Relaxed structures: Rb4K2Fe2O5

In Rb4K2Fe2O5, one Fe atom in 4 (site 1 of 2) was replaced by Al, Ni or In. All runs used one cell of 26 atoms, in which the atoms and the lattice relaxed.

Rb4K2Fe2O5 (Cm), spin-polarized, relaxed in HSE06:
{"group": "Cm", "cell": {"a": 6.973, "b": 11.74, "c": 6.921, "beta": 92.26}, "sites": [["Fe", "2a", 0.1967, 0, 0.1906], ["Fe", "2a", 0.3084, 0.5, 0.8032], ["K", "4b", 0.4976, 0.2796, 0.5043], ["O", "2a", 0.0318, 0, 0.9671], ["O", "4b", 0.2048, 0.3631, 0.7178], ["O", "4b", 0.2876, 0.1369, 0.2902], ["Rb", "2a", 0.1537, 0.5, 0.3282], ["Rb", "2a", 0.335, 0, 0.6831], ["Rb", "4b", 0.4972, 0.2565, 0.0015]]}

Al substituting for Fe (site 1 of 2) in Rb4K2Fe2O5 (Cm), 1 in 4, spin-polarized, relaxed in r2SCAN:
26
Lattice="7.0214 0 -0.29 -3.1526 -5.7372 -6.7996 -3.1526 5.7372 -6.7996" pbc="T T T"
Al -5.188 0 -12.255
O -4.402 -1.488 -11.777
O -4.402 1.488 -11.777
Rb -1.958 0 -11.411
K 0.488 -2.44 -10.362
K 0.488 2.44 -10.362
Rb 2.841 0 -9.202
O -1.63 -1.594 -8.781
O -1.63 1.594 -8.781
Fe -0.92 0 -8.2
O 0.733 0 -7.318
Rb 3.836 -2.866 -7.067
Rb 3.836 2.866 -7.067
Rb 0.346 -2.853 -6.948
Rb 0.346 2.853 -6.948
Fe 1.642 0 -5.681
O 2.224 -1.591 -4.964
O 2.224 1.591 -4.964
Rb 4.784 0 -4.775
K 0.132 -2.516 -3.475
K 0.132 2.516 -3.475
Rb 2.506 0 -2.337
O 5.113 -1.585 -2.171
O 5.113 1.585 -2.171
Fe 5.863 0 -1.61
O 0.477 0 -0.317

Al substituting for Fe (site 1 of 2) in Rb4K2Fe2O5 (Cm), 1 in 4, spin-polarized, relaxed in PBEsol (doubtful):
26
Lattice="6.977 0 -0.3277 -3.0931 -5.7038 -6.7265 -3.0931 5.7038 -6.7265" pbc="T T T"
Al -5.09 0 -12.164
O -4.347 -1.495 -11.622
O -4.347 1.495 -11.622
Rb -1.925 0 -11.283
K 0.539 -2.419 -10.287
K 0.539 2.419 -10.287
Rb 2.879 0 -9.116
O -1.573 -1.584 -8.686
O -1.573 1.584 -8.686
Fe -0.856 0 -8.14
O 0.754 0 -7.249
Rb 3.849 -2.853 -7.035
Rb 3.849 2.853 -7.035
Rb 0.383 -2.827 -6.885
Rb 0.383 2.827 -6.885
Fe 1.662 0 -5.648
O 2.233 -1.579 -4.947
O 2.233 1.579 -4.947
Rb 4.785 0 -4.793
K 0.153 -2.474 -3.432
K 0.153 2.474 -3.432
Rb 2.556 0 -2.367
O 5.094 -1.566 -2.174
O 5.094 1.566 -2.174
Fe 5.845 0 -1.604
O 0.57 0 -0.418

Al substituting for Fe (site 1 of 2) in Rb4K2Fe2O5 (Cm), 1 in 4, spin-polarized, relaxed in r2SCAN+rVV10:
26
Lattice="6.9833 0 -0.2884 -3.135 -5.6772 -6.7503 -3.135 5.6772 -6.7503" pbc="T T T"
Al -5.164 0 -12.166
O -4.381 -1.484 -11.675
O -4.381 1.484 -11.675
Rb -1.943 0 -11.336
K 0.49 -2.399 -10.279
K 0.49 2.399 -10.279
Rb 2.833 0 -9.158
O -1.626 -1.588 -8.718
O -1.626 1.588 -8.718
Fe -0.912 0 -8.139
O 0.755 0 -7.294
Rb 3.804 -2.817 -7.012
Rb 3.804 2.817 -7.012
Rb 0.333 -2.841 -6.895
Rb 0.333 2.841 -6.895
Fe 1.633 0 -5.648
O 2.215 -1.583 -4.924
O 2.215 1.583 -4.924
Rb 4.763 0 -4.747
K 0.13 -2.47 -3.444
K 0.13 2.47 -3.444
Rb 2.5 0 -2.332
O 5.077 -1.578 -2.149
O 5.077 1.578 -2.149
Fe 5.832 0 -1.59
O 0.503 0 -0.338

Al substituting for Fe (site 1 of 2) in Rb4K2Fe2O5 (Cm), 1 in 4, spin-polarized, relaxed in HSE06:
26
Lattice="7.042 0 -0.2777 -3.1748 -5.8177 -6.8271 -3.1748 5.8177 -6.8271" pbc="T T T"
Al -5.2 0 -12.329
O -4.422 -1.488 -11.855
O -4.422 1.488 -11.855
Rb -1.996 0 -11.443
K 0.458 -2.499 -10.399
K 0.458 2.499 -10.399
Rb 2.817 0 -9.206
O -1.672 -1.611 -8.787
O -1.672 1.611 -8.787
Fe -0.948 0 -8.229
O 0.706 0 -7.32
Rb 3.845 -2.941 -7.082
Rb 3.845 2.941 -7.082
Rb 0.349 -2.87 -6.978
Rb 0.349 2.87 -6.978
Fe 1.645 0 -5.688
O 2.223 -1.604 -4.968
O 2.223 1.604 -4.968
Rb 4.784 0 -4.78
K 0.128 -2.589 -3.483
K 0.128 2.589 -3.483
Rb 2.513 0 -2.332
O 5.128 -1.601 -2.174
O 5.128 1.601 -2.174
Fe 5.875 0 -1.612
O 0.471 0 -0.313

Ni substituting for Fe (site 1 of 2) in Rb4K2Fe2O5 (Cm), 1 in 4, spin-polarized, relaxed in r2SCAN:
26
Lattice="6.9441 0 -0.1587 -3.2468 -5.7789 -6.7844 -3.2468 5.7789 -6.7844" pbc="T T T"
Ni -5.196 0 -12.276
O -4.515 -1.567 -11.637
O -4.515 1.567 -11.637
Rb -2.013 0 -11.476
K 0.345 -2.513 -10.309
K 0.345 2.513 -10.309
Rb -4.298 0 -9.035
O -1.712 -1.591 -8.824
O -1.712 1.591 -8.824
Fe -1.124 0 -8.118
Rb 0.225 -2.833 -6.854
Rb 0.225 2.833 -6.854
Rb -3.209 -2.95 -6.794
Rb -3.209 2.95 -6.794
O -0.104 0 -6.545
Fe 1.468 0 -5.521
O 2.184 -1.602 -4.975
O 2.184 1.602 -4.975
Rb 4.687 0 -4.763
K 0.112 -2.494 -3.449
K 0.112 2.494 -3.449
Rb 2.441 0 -2.184
O 5.003 -1.597 -2.048
O 5.003 1.597 -2.048
Fe 5.697 0 -1.488
O 0.264 0 -0.248

Ni substituting for Fe (site 1 of 2) in Rb4K2Fe2O5 (Cm), 1 in 4, spin-polarized, relaxed in PBEsol:
26
Lattice="6.8854 0 -0.1707 -3.2056 -5.7294 -6.7006 -3.2056 5.7294 -6.7006" pbc="T T T"
Ni -5.09 0 -12.159
O -4.441 -1.578 -11.507
O -4.441 1.578 -11.507
Rb -1.941 0 -11.403
K 0.373 -2.464 -10.202
K 0.373 2.464 -10.202
Rb -4.21 0 -8.968
O -1.662 -1.582 -8.709
O -1.662 1.582 -8.709
Fe -1.085 0 -8.021
Rb 0.25 -2.785 -6.779
Rb 0.25 2.785 -6.779
Rb -3.158 -2.935 -6.698
Rb -3.158 2.935 -6.698
O -0.076 0 -6.475
Fe 1.47 0 -5.467
O 2.185 -1.585 -4.928
O 2.185 1.585 -4.928
Rb 4.647 0 -4.729
K 0.124 -2.465 -3.419
K 0.124 2.465 -3.419
Rb 2.396 0 -2.134
O 4.96 -1.566 -2.046
O 4.96 1.566 -2.046
Fe 5.614 0 -1.463
O 0.058 0 -0.085

Ni substituting for Fe (site 1 of 2) in Rb4K2Fe2O5 (Cm), 1 in 4, spin-polarized, relaxed in r2SCAN+rVV10:
26
Lattice="6.9045 0 -0.1464 -3.2392 -5.7273 -6.738 -3.2392 5.7273 -6.738" pbc="T T T"
Ni -5.176 0 -12.194
O -4.496 -1.561 -11.55
O -4.496 1.561 -11.55
Rb -1.998 0 -11.4
K 0.33 -2.475 -10.232
K 0.33 2.475 -10.232
Rb -4.292 0 -8.975
O -1.721 -1.585 -8.765
O -1.721 1.585 -8.765
Fe -1.134 0 -8.057
Rb 0.21 -2.817 -6.803
Rb 0.21 2.817 -6.803
Rb -3.202 -2.912 -6.747
Rb -3.202 2.912 -6.747
O -0.124 0 -6.483
Fe 1.454 0 -5.481
O 2.172 -1.595 -4.932
O 2.172 1.595 -4.932
Rb 4.652 0 -4.713
K 0.106 -2.457 -3.425
K 0.106 2.457 -3.425
Rb 2.412 0 -2.165
O 4.963 -1.591 -2.029
O 4.963 1.591 -2.029
Fe 5.652 0 -1.464
O 0.251 0 -0.236

Ni substituting for Fe (site 1 of 2) in Rb4K2Fe2O5 (Cm), 1 in 4, spin-polarized, relaxed in HSE06:
26
Lattice="6.9394 0 -0.1059 -3.2973 -5.8717 -6.8373 -3.2973 5.8717 -6.8373" pbc="T T T"
Ni -5.286 0 -12.355
O -4.609 -1.575 -11.711
O -4.609 1.575 -11.711
Rb -2.121 0 -11.535
K 0.26 -2.61 -10.341
K 0.26 2.61 -10.341
Rb 2.557 0 -9.175
O -1.792 -1.602 -8.877
O -1.792 1.602 -8.877
Fe -1.191 0 -8.179
Rb -3.267 -3.025 -6.856
Rb 0.167 -2.855 -6.872
Rb 0.167 2.855 -6.872
Rb -3.267 3.025 -6.856
O -0.1 0 -6.638
Fe 1.44 0 -5.539
O 2.152 -1.617 -4.993
O 2.152 1.617 -4.993
Rb 4.663 0 -4.769
K 0.083 -2.572 -3.455
K 0.083 2.572 -3.455
Rb 2.436 0 -2.172
O 4.973 -1.614 -1.998
O 4.973 1.614 -1.998
Fe 5.686 0 -1.442
O 0.29 0 -0.249

In substituting for Fe (site 1 of 2) in Rb4K2Fe2O5 (Cm), 1 in 4, spin-polarized, relaxed in r2SCAN:
26
Lattice="7.1159 0 -0.4604 -3.0312 -5.7466 -6.7463 -3.0312 5.7466 -6.7463" pbc="T T T"
O 0.205 0 -13.22
In -4.747 0 -12.769
O -4.185 -1.651 -11.611
O -4.185 1.651 -11.611
Rb -1.627 0 -11.356
K 0.831 -2.445 -10.551
K 0.831 2.445 -10.551
Rb -3.979 0 -9.203
O -1.272 -1.596 -8.892
O -1.272 1.596 -8.892
Fe -0.749 0 -8.149
Rb 0.571 -2.897 -6.981
Rb 0.571 2.897 -6.981
Rb -3.027 -2.713 -6.779
Rb -3.027 2.713 -6.779
O 0.02 0 -6.444
Fe 1.741 0 -5.73
O 2.489 -1.577 -5.163
O 2.489 1.577 -5.163
Rb -2.002 0 -4.55
K 0.341 -2.431 -3.524
K 0.341 2.431 -3.524
Rb 2.881 0 -2.691
O 5.4 -1.555 -2.381
O 5.4 1.555 -2.381
Fe 5.954 0 -1.565

In substituting for Fe (site 1 of 2) in Rb4K2Fe2O5 (Cm), 1 in 4, spin-polarized, relaxed in PBEsol:
26
Lattice="7.0686 0 -0.453 -3.0135 -5.7187 -6.6748 -3.0135 5.7187 -6.6748" pbc="T T T"
O 0.189 0 -13.072
In -4.707 0 -12.643
Rb -1.63 0 -11.233
K 0.824 -2.427 -10.437
K 0.824 2.427 -10.437
Rb -3.953 0 -9.083
O -1.272 -1.588 -8.783
O -1.272 1.588 -8.783
Fe -0.753 0 -8.064
Rb 0.548 -2.853 -6.899
Rb 0.548 2.853 -6.899
Rb -3.029 -2.723 -6.708
Rb -3.029 2.723 -6.708
O 0.065 0 -6.416
Fe 1.738 0 -5.666
O 2.473 -1.568 -5.112
O 2.473 1.568 -5.112
O -1.137 -4.063 -4.805
O -1.137 4.063 -4.805
Rb -1.986 0 -4.532
K 0.341 -2.411 -3.474
K 0.341 2.411 -3.474
Rb 2.878 0 -2.655
O 5.356 -1.543 -2.365
O 5.356 1.543 -2.365
Fe 5.906 0 -1.547

In substituting for Fe (site 1 of 2) in Rb4K2Fe2O5 (Cm), 1 in 4, spin-polarized, relaxed in r2SCAN+rVV10:
26
Lattice="7.0812 0 -0.4772 -2.9965 -5.6702 -6.6851 -2.9965 5.6702 -6.6851" pbc="T T T"
O 0.224 0 -13.088
In -4.693 0 -12.676
Rb -1.61 0 -11.254
K 0.852 -2.376 -10.483
K 0.852 2.376 -10.483
Rb -3.935 0 -9.112
O -1.239 -1.59 -8.826
O -1.239 1.59 -8.826
Fe -0.715 0 -8.077
Rb 0.614 -2.889 -6.935
Rb 0.614 2.889 -6.935
Rb -2.968 -2.647 -6.721
Rb -2.968 2.647 -6.721
O 0.004 0 -6.356
Fe 1.743 0 -5.702
O 2.496 -1.569 -5.133
O 2.496 1.569 -5.133
O -1.126 -4.03 -4.832
O -1.126 4.03 -4.832
Rb -1.994 0 -4.487
K 0.347 -2.368 -3.509
K 0.347 2.368 -3.509
Rb 2.872 0 -2.674
O 5.373 -1.549 -2.377
O 5.373 1.549 -2.377
Fe 5.928 0 -1.556

In substituting for Fe (site 1 of 2) in Rb4K2Fe2O5 (Cm), 1 in 4, spin-polarized, relaxed in HSE06 (doubtful):
26
Lattice="7.1022 0 -0.1885 -3.2937 -5.8641 -6.9082 -3.2937 5.8641 -6.9082" pbc="T T T"
O -0.009 0 -13.545
In -5.078 0 -12.83
O -4.611 -1.68 -11.747
O -4.611 1.68 -11.747
Rb -1.876 0 -11.56
K 0.408 -2.612 -10.528
K 0.408 2.612 -10.528
Rb -4.308 0 -9.283
O -1.677 -1.609 -8.977
O -1.677 1.609 -8.977
Fe -1.092 0 -8.274
Rb 3.751 -2.945 -7.131
Rb 3.751 2.945 -7.131
Rb 0.256 -2.877 -7.005
Rb 0.256 2.877 -7.005
O -0.027 0 -6.713
Fe 1.568 0 -5.702
O 2.284 -1.601 -5.116
O 2.284 1.601 -5.116
Rb -2.138 0 -4.764
K 0.178 -2.54 -3.495
K 0.178 2.54 -3.495
Rb 2.671 0 -2.591
O 5.178 -1.612 -2.183
O 5.178 1.612 -2.183
Fe 5.708 0 -1.437
